Relaxed structures: Ba2BiTaO6

In Ba2BiTaO6, one Bi atom in 4 was replaced by Mo, Ag or In. All runs used one cell of 40 atoms, in which the atoms and the lattice relaxed.

Ba2BiTaO6 (R-3), relaxed in HISS:
{"group": "R-3", "cell": {"a": 6.059, "c": 14.649}, "sites": [["Ba", "6c", 0, 0, 0.2512], ["Bi", "3a", 0, 0, 0], ["O", "18f", 0.0297, 0.567, 0.2445], ["Ta", "3b", 0, 0, 0.5]]}

Mo substituting for Bi in Ba2BiTaO6 (R-3), 1 in 4, spin-polarized, relaxed in r2SCAN:
{"group": "R-3", "cell": {"a": 12.031, "c": 14.621}, "sites": [["Ba", "6c", 0, 0, 0.2502], ["Ba", "18f", 0.01, 0.5045, 0.749], ["Bi", "9e", 0, 0.5, 0], ["Mo", "3a", 0, 0, 0], ["O", "18f", 0.0033, 0.2736, 0.7676], ["O", "18f", 0.0248, 0.7843, 0.7459], ["O", "18f", 0.0405, 0.8895, 0.4212], ["O", "18f", 0.0813, 0.1723, 0.9146], ["Ta", "3b", 0, 0, 0.5], ["Ta", "9d", 0, 0.5, 0.5]]}

Mo substituting for Bi in Ba2BiTaO6 (R-3), 1 in 4, spin-polarized, relaxed in PBEsol:
{"group": "R-3", "cell": {"a": 11.959, "c": 14.507}, "sites": [["Ba", "6c", 0, 0, 0.2515], ["Ba", "18f", 0.0119, 0.505, 0.7489], ["Bi", "9e", 0, 0.5, 0], ["Mo", "3a", 0, 0, 0], ["O", "18f", 0.0009, 0.2758, 0.7701], ["O", "18f", 0.0271, 0.7889, 0.7434], ["O", "18f", 0.0356, 0.8853, 0.4205], ["O", "18f", 0.0811, 0.1712, 0.9153], ["Ta", "3b", 0, 0, 0.5], ["Ta", "9d", 0, 0.5, 0.5]]}

Mo substituting for Bi in Ba2BiTaO6 (R-3), 1 in 4, spin-polarized, relaxed in r2SCAN+D3(BJ)-ATM:
{"group": "R-3", "cell": {"a": 12.005, "c": 14.583}, "sites": [["Ba", "6c", 0, 0, 0.2503], ["Ba", "18f", 0.0101, 0.5046, 0.749], ["Bi", "9e", 0, 0.5, 0], ["Mo", "3a", 0, 0, 0], ["O", "18f", 0.0031, 0.2738, 0.7678], ["O", "18f", 0.0249, 0.7847, 0.7456], ["O", "18f", 0.0401, 0.889, 0.4211], ["O", "18f", 0.0813, 0.1722, 0.9146], ["Ta", "3b", 0, 0, 0.5], ["Ta", "9d", 0, 0.5, 0.5]]}

Mo substituting for Bi in Ba2BiTaO6 (R-3), 1 in 4, spin-polarized, relaxed in HISS:
{"group": "R-3", "cell": {"a": 11.968, "c": 14.555}, "sites": [["Ba", "6c", 0, 0, 0.2503], ["Ba", "18f", 0.0098, 0.5044, 0.749], ["Bi", "9e", 0, 0.5, 0], ["Mo", "3a", 0, 0, 0], ["O", "18f", 0.0036, 0.2731, 0.7674], ["O", "18f", 0.0244, 0.7836, 0.7463], ["O", "18f", 0.0412, 0.89, 0.4212], ["O", "18f", 0.0816, 0.1728, 0.9144], ["Ta", "3b", 0, 0, 0.5], ["Ta", "9d", 0, 0.5, 0.5]]}

Ag substituting for Bi in Ba2BiTaO6 (R-3), 1 in 4, spin-polarized, relaxed in r2SCAN:
{"group": "R-3", "cell": {"a": 12.062, "c": 14.664}, "sites": [["Ag", "3a", 0, 0, 0], ["Ba", "6c", 0, 0, 0.2462], ["Ba", "18f", 0.0129, 0.5064, 0.7477], ["Bi", "9e", 0, 0.5, 0], ["O", "18f", 0.0041, 0.2731, 0.764], ["O", "18f", 0.02, 0.7813, 0.7479], ["O", "18f", 0.0434, 0.8914, 0.4213], ["O", "18f", 0.0816, 0.1802, 0.9113], ["Ta", "3b", 0, 0, 0.5], ["Ta", "9d", 0, 0.5, 0.5]]}

Ag substituting for Bi in Ba2BiTaO6 (R-3), 1 in 4, spin-polarized, relaxed in PBEsol:
{"group": "R-3", "cell": {"a": 12.001, "c": 14.557}, "sites": [["Ag", "3a", 0, 0, 0], ["Ba", "6c", 0, 0, 0.2475], ["Ba", "18f", 0.0146, 0.5069, 0.7476], ["Bi", "9e", 0, 0.5, 0], ["O", "18f", 0.0018, 0.2756, 0.7665], ["O", "18f", 0.0223, 0.7862, 0.7456], ["O", "18f", 0.038, 0.8869, 0.4206], ["O", "18f", 0.0814, 0.18, 0.9122], ["Ta", "3b", 0, 0, 0.5], ["Ta", "9d", 0, 0.5, 0.5]]}

Ag substituting for Bi in Ba2BiTaO6 (R-3), 1 in 4, spin-polarized, relaxed in r2SCAN+D3(BJ)-ATM:
{"group": "R-3", "cell": {"a": 12.035, "c": 14.626}, "sites": [["Ag", "3a", 0, 0, 0], ["Ba", "6c", 0, 0, 0.2462], ["Ba", "18f", 0.013, 0.5065, 0.7478], ["Bi", "9e", 0, 0.5, 0], ["O", "18f", 0.0038, 0.2732, 0.7642], ["O", "18f", 0.0201, 0.7815, 0.7476], ["O", "18f", 0.043, 0.8909, 0.4213], ["O", "18f", 0.0817, 0.18, 0.9114], ["Ta", "3b", 0, 0, 0.5], ["Ta", "9d", 0, 0.5, 0.5]]}

In substituting for Bi in Ba2BiTaO6 (R-3), 1 in 4, relaxed in r2SCAN:
{"group": "R-3", "cell": {"a": 12.063, "c": 14.66}, "sites": [["Ba", "6c", 0, 0, 0.2511], ["Ba", "18f", 0.0083, 0.5037, 0.7493], ["Bi", "9e", 0, 0.5, 0], ["In", "3a", 0, 0, 0], ["O", "18f", 0.004, 0.2746, 0.7669], ["O", "18f", 0.0241, 0.7846, 0.7465], ["O", "18f", 0.0416, 0.8905, 0.4214], ["O", "18f", 0.0805, 0.1746, 0.9136], ["Ta", "3b", 0, 0, 0.5], ["Ta", "9d", 0, 0.5, 0.5]]}

In substituting for Bi in Ba2BiTaO6 (R-3), 1 in 4, relaxed in PBEsol:
{"group": "R-3", "cell": {"a": 12.006, "c": 14.56}, "sites": [["Ba", "6c", 0, 0, 0.2526], ["Ba", "18f", 0.0096, 0.504, 0.7493], ["Bi", "9e", 0, 0.5, 0], ["In", "3a", 0, 0, 0], ["O", "18f", 0.0018, 0.2772, 0.7692], ["O", "18f", 0.0262, 0.7894, 0.7442], ["O", "18f", 0.0369, 0.8866, 0.4208], ["O", "18f", 0.0802, 0.1751, 0.914], ["Ta", "3b", 0, 0, 0.5], ["Ta", "9d", 0, 0.5, 0.5]]}

In substituting for Bi in Ba2BiTaO6 (R-3), 1 in 4, relaxed in r2SCAN+D3(BJ)-ATM:
{"group": "R-3", "cell": {"a": 12.038, "c": 14.623}, "sites": [["Ba", "6c", 0, 0, 0.2511], ["Ba", "18f", 0.0084, 0.5037, 0.7494], ["Bi", "9e", 0, 0.5, 0], ["In", "3a", 0, 0, 0], ["O", "18f", 0.0038, 0.2748, 0.767], ["O", "18f", 0.0242, 0.7849, 0.7462], ["O", "18f", 0.0412, 0.8901, 0.4213], ["O", "18f", 0.0804, 0.1745, 0.9137], ["Ta", "3b", 0, 0, 0.5], ["Ta", "9d", 0, 0.5, 0.5]]}

In substituting for Bi in Ba2BiTaO6 (R-3), 1 in 4, relaxed in HISS:
{"group": "R-3", "cell": {"a": 11.994, "c": 14.587}, "sites": [["Ba", "6c", 0, 0, 0.2511], ["Ba", "18f", 0.0085, 0.5037, 0.7493], ["Bi", "9e", 0, 0.5, 0], ["In", "3a", 0, 0, 0], ["O", "18f", 0.004, 0.2738, 0.7668], ["O", "18f", 0.0238, 0.7837, 0.7468], ["O", "18f", 0.042, 0.8908, 0.4214], ["O", "18f", 0.081, 0.1745, 0.9137], ["Ta", "3b", 0, 0, 0.5], ["Ta", "9d", 0, 0.5, 0.5]]}
